Relaxed structures: YLuAsBi

Films of YLuAsBi with (11-20) faces were cut to different thicknesses. Each has the bulk's composition, and bare surfaces. The in-plane lattice was held at the bulk's, and all atoms relaxed.

The (11-20) surface of YLuAsBi (R3m), 4.2 Å film, relaxed in PBE (VASP):
8
Lattice="7.457 0 0 -2.3903 6.9109 0 0 0 15.111" pbc="T T F"
Bi 1.242 1.785 6.004
As 3.822 5.141 6.594
Y 1.417 6.788 6.837
Lu 6.185 3.562 6.972
Lu 7.381 0.107 8.139
Y 2.612 3.333 8.274
As 5.018 1.685 8.517
Bi 0.047 5.241 9.107

The (11-20) surface of YLuAsBi (R3m), 6.3 Å film, relaxed in PBE (VASP):
12
Lattice="7.457 0 0 -2.3903 6.9109 0 0 0 17.2219" pbc="T T F"
Bi 1.177 1.708 6.144
As 3.841 5.164 6.538
Y 3.991 0.014 6.578
Lu 6.067 3.46 6.708
As 4.999 1.721 8.611
Y 2.625 3.457 8.611
Bi 0.075 5.253 8.611
Lu 4.93 6.887 8.611
Lu 6.067 3.46 10.514
Y 3.991 0.014 10.644
As 3.841 5.164 10.684
Bi 1.177 1.708 11.078

The (11-20) surface of YLuAsBi (R3m), 8.4 Å film, relaxed in PBE (VASP):
16
Lattice="7.457 0 0 -2.3903 6.9109 0 0 0 19.3329" pbc="T T F"
Bi 1.214 1.726 6.139
As 3.849 5.182 6.496
Y 3.902 0.006 6.712
Lu 6.102 3.445 6.792
Y 2.665 3.481 8.421
Lu 4.928 6.886 8.413
As 5.017 1.723 8.663
Bi 0.047 5.195 8.696
Bi 1.242 1.739 10.637
As 3.822 5.178 10.67
Y 3.86 0.025 10.911
Lu 6.123 3.43 10.92
Lu 4.907 6.901 12.541
Y 2.707 3.461 12.621
As 5.044 1.727 12.836
Bi 0.019 5.182 13.194
